Relaxed structures: BaCu3O4

In BaCu3O4, one Cu atom in 12 (site 2 of 2) was replaced by Co or Se. All runs used one cell of 32 atoms, in which the atoms and the lattice relaxed.

BaCu3O4 (Cmmm), spin-polarized, relaxed in r2SCAN+rVV10:
{"group": "Cmmm", "cell": {"a": 5.5, "b": 10.958, "c": 3.889}, "sites": [["Ba", "2a", 0, 0, 0], ["Cu", "2c", 0, 0.5, 0.5], ["Cu", "4j", 0, 0.2472, 0.5], ["O", "8q", 0.2423, 0.372, 0.5]]}

Co substituting for Cu (site 2 of 2) in BaCu3O4 (Cmmm), 1 in 12, spin-polarized, relaxed in r2SCAN:
32
Lattice="-5.5137 0 -3.9467 5.5137 0 -3.9467 0 -10.9968 -3.9467" pbc="T T T"
O -1.417 -9.591 -9.867
O 1.417 -9.591 -9.867
Cu -0.001 -8.276 -9.867
Ba 0 -10.988 -7.893
Ba -2.757 -5.531 -7.881
Cu -2.757 -10.988 -5.92
Cu 2.757 -10.994 -5.92
O -1.417 -9.591 -5.92
O 1.417 -9.591 -5.92
Cu 0.001 -8.276 -5.92
Cu -2.757 -8.224 -5.92
Cu 2.757 -8.219 -5.92
O -4.172 -6.911 -5.92
O -1.341 -6.911 -5.92
O 1.339 -6.906 -5.92
O 4.175 -6.906 -5.92
Cu 0.004 -5.494 -5.92
Cu 5.51 -5.494 -5.92
O -4.175 -4.09 -5.92
O -1.338 -4.09 -5.92
O 1.348 -4.07 -5.92
O 4.166 -4.07 -5.92
Cu -2.757 -2.779 -5.92
Co 2.757 -2.785 -5.92
Cu -0.01 -2.717 -5.92
O -1.422 -1.403 -5.92
O 1.425 -1.408 -5.92
Ba -2.757 -5.531 -3.96
Ba 0 -10.988 -3.947
Cu 0.01 -2.717 -1.973
O -1.425 -1.408 -1.973
O 1.422 -1.403 -1.973

Co substituting for Cu (site 2 of 2) in BaCu3O4 (Cmmm), 1 in 12, spin-polarized, relaxed in PBEsol (doubtful):
32
Lattice="-5.4725 0 -3.9189 5.4725 0 -3.9189 0 -10.9537 -3.9189" pbc="T T T"
O 1.373 -9.57 -9.797
O -1.405 -9.531 -9.797
Cu 0.006 -8.239 -9.797
Ba 0 -10.938 -7.838
Ba -2.736 -5.503 -7.809
Cu -2.736 -10.943 -5.878
Cu 2.736 -10.944 -5.878
O -1.373 -9.57 -5.878
O 1.405 -9.531 -5.878
Cu -2.736 -8.203 -5.878
Cu -0.006 -8.239 -5.878
Cu 2.736 -8.176 -5.878
O -4.136 -6.876 -5.878
O -1.337 -6.876 -5.878
O 1.347 -6.887 -5.878
O 4.125 -6.887 -5.878
Cu 0.019 -5.474 -5.878
Cu 5.453 -5.474 -5.878
O -4.13 -4.073 -5.878
O -1.343 -4.073 -5.878
O 1.388 -4.017 -5.878
O 4.084 -4.017 -5.878
Cu -2.736 -2.754 -5.878
Co 2.736 -2.788 -5.878
Cu -0.011 -2.713 -5.878
O 1.467 -1.471 -5.878
O -1.391 -1.386 -5.878
Ba 0 -10.938 -3.919
Ba -2.736 -5.503 -3.948
Cu 0.011 -2.713 -1.959
O -1.467 -1.471 -1.959
O 1.391 -1.386 -1.959

Co substituting for Cu (site 2 of 2) in BaCu3O4 (Cmmm), 1 in 12, spin-polarized, relaxed in r2SCAN+rVV10:
32
Lattice="-5.5059 0 -3.8819 5.5059 0 -3.8819 0 -10.9825 -3.8819" pbc="T T T"
O -1.416 -9.579 -9.705
O 1.417 -9.577 -9.705
Cu -0.001 -8.266 -9.705
Ba 0 -10.975 -7.764
Ba -2.753 -5.521 -7.754
Cu -2.753 -10.973 -5.823
Cu 2.753 -10.98 -5.823
O -1.417 -9.577 -5.823
O 1.416 -9.579 -5.823
Cu 0.001 -8.266 -5.823
Cu -2.753 -8.212 -5.823
Cu 2.753 -8.209 -5.823
O -4.168 -6.905 -5.823
O -1.338 -6.905 -5.823
O 1.335 -6.898 -5.823
O 4.171 -6.898 -5.823
Cu 0.003 -5.487 -5.823
Cu 5.503 -5.487 -5.823
O -4.171 -4.085 -5.823
O -1.335 -4.085 -5.823
O 1.346 -4.064 -5.823
O 4.16 -4.064 -5.823
Cu -2.753 -2.776 -5.823
Co 2.753 -2.778 -5.823
Cu -0.01 -2.714 -5.823
O -1.421 -1.402 -5.823
O 1.423 -1.405 -5.823
Ba 0 -10.975 -3.882
Ba -2.753 -5.521 -3.892
Cu 0.01 -2.714 -1.941
O -1.423 -1.405 -1.941
O 1.421 -1.402 -1.941

Se substituting for Cu (site 2 of 2) in BaCu3O4 (Cmmm), 1 in 12, spin-polarized, relaxed in r2SCAN:
32
Lattice="-5.571 0 -3.935 5.571 0 -3.935 0 -11.0478 -3.935" pbc="T T T"
O -1.441 -9.631 -9.837
O 1.425 -9.622 -9.837
Cu -0.006 -8.321 -9.837
Ba 0 -11.017 -7.87
Ba 2.786 -5.45 -7.831
Cu -2.786 -10.971 -5.902
Cu 2.786 -11.044 -5.902
O -1.425 -9.622 -5.902
O 1.441 -9.631 -5.902
Cu -2.786 -8.251 -5.902
Cu 0.006 -8.321 -5.902
Cu 2.786 -8.251 -5.902
O -4.211 -6.974 -5.902
O -1.36 -6.974 -5.902
O 1.345 -6.963 -5.902
O 4.226 -6.963 -5.902
Cu -5.491 -5.586 -5.902
Cu -0.08 -5.586 -5.902
O 1.165 -4.209 -5.902
O 4.406 -4.209 -5.902
O -4.163 -4.115 -5.902
O -1.408 -4.115 -5.902
Cu -2.786 -2.774 -5.902
Cu -0.066 -2.759 -5.902
Se 2.786 -2.738 -5.902
O -1.426 -1.396 -5.902
O 1.428 -1.372 -5.902
Ba 2.786 -5.45 -3.974
Ba 0 -11.017 -3.935
Cu 0.066 -2.759 -1.967
O -1.428 -1.372 -1.967
O 1.426 -1.396 -1.967

Se substituting for Cu (site 2 of 2) in BaCu3O4 (Cmmm), 1 in 12, spin-polarized, relaxed in PBEsol (doubtful):
32
Lattice="-5.5341 0 -3.9061 5.5341 0 -3.9061 0 -11.0135 -3.9061" pbc="T T T"
O -1.424 -9.583 -9.765
O 1.396 -9.579 -9.765
Cu -0.004 -8.294 -9.765
Ba 0 -10.979 -7.812
Ba 2.767 -5.441 -7.778
Cu 2.767 -11.01 -5.859
Cu -2.767 -10.936 -5.859
O -1.396 -9.579 -5.859
O 1.424 -9.583 -5.859
Cu 0.004 -8.294 -5.859
Cu -2.767 -8.226 -5.859
Cu 2.767 -8.229 -5.859
O 1.359 -6.955 -5.859
O 4.175 -6.955 -5.859
O -4.188 -6.946 -5.859
O -1.346 -6.946 -5.859
Cu -5.449 -5.569 -5.859
Cu -0.085 -5.569 -5.859
O 1.161 -4.212 -5.859
O 4.373 -4.212 -5.859
O -4.119 -4.079 -5.859
O -1.415 -4.079 -5.859
Cu -2.767 -2.757 -5.859
Se 2.767 -2.755 -5.859
Cu -0.047 -2.737 -5.859
O -1.413 -1.404 -5.859
O 1.41 -1.389 -5.859
Ba 0 -10.979 -3.906
Ba 2.767 -5.441 -3.94
Cu 0.047 -2.737 -1.953
O -1.41 -1.389 -1.953
O 1.413 -1.404 -1.953

Se substituting for Cu (site 2 of 2) in BaCu3O4 (Cmmm), 1 in 12, spin-polarized, relaxed in r2SCAN+rVV10:
32
Lattice="-5.5636 0 -3.8672 5.5636 0 -3.8672 0 -11.0316 -3.8672" pbc="T T T"
O -1.441 -9.616 -9.668
O 1.426 -9.608 -9.668
Cu -0.005 -8.308 -9.668
Ba 0 -11.002 -7.734
Ba 2.782 -5.448 -7.698
Cu -2.782 -10.957 -5.801
Cu 2.782 -11.028 -5.801
O -1.426 -9.608 -5.801
O 1.441 -9.616 -5.801
Cu 0.005 -8.308 -5.801
Cu -2.782 -8.24 -5.801
Cu 2.782 -8.239 -5.801
O -4.205 -6.964 -5.801
O -1.359 -6.964 -5.801
O 1.341 -6.954 -5.801
O 4.222 -6.954 -5.801
Cu -5.484 -5.577 -5.801
Cu -0.08 -5.577 -5.801
O 1.163 -4.2 -5.801
O 4.401 -4.2 -5.801
O -4.16 -4.107 -5.801
O -1.403 -4.107 -5.801
Cu -2.782 -2.769 -5.801
Cu -0.065 -2.753 -5.801
Se 2.782 -2.738 -5.801
O -1.426 -1.392 -5.801
O 1.427 -1.371 -5.801
Ba 0 -11.002 -3.867
Ba 2.782 -5.448 -3.904
Cu 0.065 -2.753 -1.934
O -1.427 -1.371 -1.934
O 1.426 -1.392 -1.934
